Trigonal Pd2NiSn4 from first principles

The starting structure is a calculated one from the Alexandria database (agm002227815).

How was it computed?
r2SCAN: meta-GGA DFT (our DFT code), gave the structure
PBEsol: plane-wave DFT (our DFT code), relaxed for itself
MACE-MPA-0: machine-learned potential, relaxed for itself

Computing times, on virtual CPUs of a shared AMD EPYC server
Method | k-points | One run
r2SCAN (our DFT code) | 11×11×11 | 2.2 min on 1 CPU
r2SCAN (VASP) | 11×11×11 | not given
PBEsol (our DFT code) | 11×11×11 | 79 s on 1 CPU
r2SCAN (our DFT code, second run) | 11×11×11 | 84 s on 1 CPU
TM (VASP) | 11×11×11 | not given
HSE06 (our DFT code) | 10×10×10 | 70 s on 16 CPUs
MACE-MPA-0 | n/a | under 1 s on 1 CPU
One run is the wall time to compute the 7-atom cell from scratch, at fixed geometry with those k-points, plus any analysis of its bands, orbitals and charges, which differs between methods.

The properties listed below are for a state with no moment on Ni. The density of states is a broadened average over interpolated bands, and can be 20% or more from the value at the Fermi level itself.

Where are the atoms?
The crystal is trigonal (R-3m). Its primitive cell in POSCAR format:
Pd2NiSn4
1.0
-2.1051 3.6461 0
2.1051 3.6461 0
-2.1051 -1.2154 -9.2221
Ni Pd Sn
1 2 4
Direct
0 0 0
0.0939 0.8122 0.7182
0.9061 0.1878 0.2818
0.1998 0.6004 0.4006
0.8002 0.3996 0.5994
0.374 0.252 0.8779
0.626 0.748 0.1221

What does the calculation predict?
Property | Method and value
Formation energy (eV/atom) | r2SCAN gives −0.317, PBEsol gives −0.398, MACE-MPA-0 gives −0.353
Volume per atom (Å³) | r2SCAN gives 20.22, PBEsol gives 19.89, MACE-MPA-0 gives 21.08
Bulk modulus (GPa) | PBEsol gives 109, MACE-MPA-0 gives 84
Density of states at E_F (states/eV per atom) | r2SCAN gives 0.35, PBEsol gives 0.37
Shear modulus (GPa) | PBEsol gives 37, MACE-MPA-0 gives 27
Debye temperature from elasticity (K) | PBEsol gives 253, MACE-MPA-0 gives 217
Highest phonon at Γ (cm⁻¹) | PBEsol gives 243, MACE-MPA-0 gives 200

It has no band gap in r2SCAN. It has none in HSE06 either.

What is known of its stability?
At 0 K, PBEsol finds no imaginary vibration at the zone centre.